Relaxed structures: Ba2MnPt3Sn4

One point defect at a time was put into Ba2MnPt3Sn4: Sn vacancy (site 1 of 3); Sn vacancy (site 2 of 3); Mn-on-Pt antisite (5-fold site). The perfect cell has 30 atoms. Its lattice was held, and the atoms relaxed.

Ba2MnPt3Sn4 (P-4m2), spin-polarized, relaxed in r2SCAN:
{"group": "P-4m2", "cell": {"a": 4.726, "c": 11.004}, "sites": [["Ba", "2g", 0, 0.5, 0.7513], ["Mn", "1a", 0, 0, 0], ["Pt", "1b", 0.5, 0.5, 0], ["Pt", "2g", 0, 0.5, 0.3786], ["Sn", "1c", 0.5, 0.5, 0.5], ["Sn", "1d", 0, 0, 0.5], ["Sn", "2g", 0, 0.5, 0.1285]]}

Ba2MnPt3Sn4 (P-4m2), spin-polarized, relaxed in PBEsol:
{"group": "P-4m2", "cell": {"a": 4.664, "c": 10.896}, "sites": [["Ba", "2g", 0, 0.5, 0.7522], ["Mn", "1a", 0, 0, 0], ["Pt", "1b", 0.5, 0.5, 0], ["Pt", "2g", 0, 0.5, 0.3751], ["Sn", "1c", 0.5, 0.5, 0.5], ["Sn", "1d", 0, 0, 0.5], ["Sn", "2g", 0, 0.5, 0.1261]]}

A neutral Sn vacancy (site 1 of 3) in Ba2MnPt3Sn4 (P-4m2), 30-atom cell, spin-polarized, relaxed in r2SCAN:
{"group": "C222", "cell": {"a": 6.684, "b": 20.053, "c": 11.004}, "sites": [["Ba", "4k", 0.25, 0.25, 0.7475], ["Ba", "8l", 0.2425, 0.4205, 0.2528], ["Mn", "2a", 0, 0, 0], ["Mn", "4g", 0, 0.3271, 0], ["Pt", "2b", 0, 0.5, 0], ["Pt", "4g", 0, 0.1725, 0], ["Pt", "4k", 0.25, 0.25, 0.3846], ["Pt", "8l", 0.2354, 0.0859, 0.63], ["Sn", "2d", 0, 0, 0.5], ["Sn", "4h", 0, 0.1674, 0.5], ["Sn", "4h", 0, 0.3407, 0.5], ["Sn", "4k", 0.25, 0.25, 0.138], ["Sn", "8l", 0.248, 0.086, 0.8775]]}

A neutral Sn vacancy (site 1 of 3) in Ba2MnPt3Sn4 (P-4m2), 30-atom cell, spin-polarized, relaxed in PBEsol:
{"group": "C222", "cell": {"a": 6.596, "b": 19.789, "c": 10.896}, "sites": [["Ba", "4k", 0.25, 0.25, 0.7449], ["Ba", "8l", 0.2427, 0.4212, 0.2493], ["Mn", "2a", 0, 0, 0], ["Mn", "4g", 0, 0.3232, 0], ["Pt", "2b", 0, 0.5, 0], ["Pt", "4g", 0, 0.1758, 0], ["Pt", "4k", 0.25, 0.25, 0.3867], ["Pt", "8l", 0.2366, 0.0845, 0.6354], ["Sn", "2d", 0, 0, 0.5], ["Sn", "4h", 0, 0.1652, 0.5], ["Sn", "4h", 0, 0.3429, 0.5], ["Sn", "4k", 0.25, 0.25, 0.1414], ["Sn", "8l", 0.2483, 0.0877, 0.8834]]}

A neutral Sn vacancy (site 2 of 3) in Ba2MnPt3Sn4 (P-4m2), 30-atom cell, spin-polarized, relaxed in r2SCAN:
{"group": "C222", "cell": {"a": 6.684, "b": 20.053, "c": 11.004}, "sites": [["Ba", "4k", 0.25, 0.25, 0.7594], ["Ba", "8l", 0.243, 0.0825, 0.259], ["Mn", "2a", 0, 0, 0], ["Mn", "4g", 0, 0.3423, 0], ["Pt", "2b", 0, 0.5, 0], ["Pt", "4g", 0, 0.1582, 0], ["Pt", "4k", 0.25, 0.25, 0.3691], ["Pt", "8l", 0.2342, 0.4113, 0.621], ["Sn", "2c", 0, 0.5, 0.5], ["Sn", "4h", 0, 0.1647, 0.5], ["Sn", "4h", 0, 0.3261, 0.5], ["Sn", "4k", 0.25, 0.25, 0.1169], ["Sn", "8l", 0.2478, 0.4207, 0.8655]]}

A neutral Sn vacancy (site 2 of 3) in Ba2MnPt3Sn4 (P-4m2), 30-atom cell, spin-polarized, relaxed in PBEsol:
{"group": "C222", "cell": {"a": 6.596, "b": 19.789, "c": 10.896}, "sites": [["Ba", "4k", 0.25, 0.25, 0.7527], ["Ba", "8l", 0.2451, 0.0808, 0.2533], ["Mn", "2a", 0, 0, 0], ["Mn", "4g", 0, 0.3327, 0], ["Pt", "2b", 0, 0.5, 0], ["Pt", "4g", 0, 0.1673, 0], ["Pt", "4k", 0.25, 0.25, 0.3761], ["Pt", "8l", 0.2371, 0.414, 0.6291], ["Sn", "2c", 0, 0.5, 0.5], ["Sn", "4h", 0, 0.1611, 0.5], ["Sn", "4h", 0, 0.3305, 0.5], ["Sn", "4k", 0.25, 0.25, 0.1274], ["Sn", "8l", 0.249, 0.4164, 0.8757]]}

A neutral Mn-on-Pt antisite (5-fold site) in Ba2MnPt3Sn4 (P-4m2), 30-atom cell, spin-polarized, relaxed in r2SCAN:
30
Lattice="4.7265 4.7265 0 -9.4529 4.7265 0 0 0 11.0041" pbc="T T T"
Pt -2.584 2.393 0.018
Mn -0.011 4.935 0.007
Pt -6.869 7.06 0.018
Mn -4.715 9.245 0.007
Sn -7.085 4.694 1.419
Sn 2.363 4.726 1.381
Sn -2.368 4.759 1.419
Ba 0 2.363 2.654
Ba -4.717 2.369 2.76
Ba -4.736 7.084 2.76
Pt 2.363 4.726 4.121
Pt -7.103 4.736 4.156
Pt -2.35 4.717 4.156
Sn -0.02 0.013 5.499
Sn -2.345 2.344 5.495
Sn 2.345 2.382 5.495
Sn -4.726 4.726 5.464
Sn 0.02 4.713 5.499
Sn -2.363 7.09 5.467
Pt -4.731 2.373 6.779
Pt -4.722 7.08 6.779
Mn 0 2.363 7.041
Ba -2.347 4.698 8.248
Ba -7.106 4.755 8.248
Ba 2.363 4.726 8.331
Sn -4.813 2.439 9.479
Sn -4.64 7.014 9.479
Sn 0 2.363 9.896
Mn -4.726 4.726 11.002
Pt -2.363 7.09 10.98

A neutral Mn-on-Pt antisite (5-fold site) in Ba2MnPt3Sn4 (P-4m2), 30-atom cell, spin-polarized, relaxed in PBEsol:
30
Lattice="4.6643 4.6643 0 -9.3285 4.6643 0 0 0 10.8956" pbc="T T T"
Pt -2.514 2.395 0.006
Mn -0.062 4.857 0.001
Pt -6.814 6.933 0.006
Mn -4.602 9.136 0.001
Sn 2.332 4.664 1.287
Sn -6.969 4.625 1.404
Sn -2.359 4.703 1.404
Ba 0 2.332 2.618
Ba -4.642 2.323 2.734
Ba -4.687 7.005 2.734
Pt 2.332 4.664 4.018
Pt -7.017 4.676 4.1
Pt -2.311 4.652 4.1
Sn -4.664 4.664 5.418
Sn -2.332 6.996 5.427
Sn -0.03 0.051 5.465
Sn -2.277 2.305 5.458
Sn 2.277 2.359 5.458
Sn 0.03 4.613 5.465
Pt -4.652 2.327 6.739
Pt -4.676 7.002 6.739
Mn 0 2.332 6.977
Ba -2.318 4.639 8.167
Ba -7.011 4.69 8.167
Ba 2.332 4.664 8.27
Sn -4.744 2.409 9.416
Sn -4.585 6.919 9.416
Sn 0 2.332 9.767
Mn -4.664 4.664 10.891
Pt -2.332 6.996 10.884
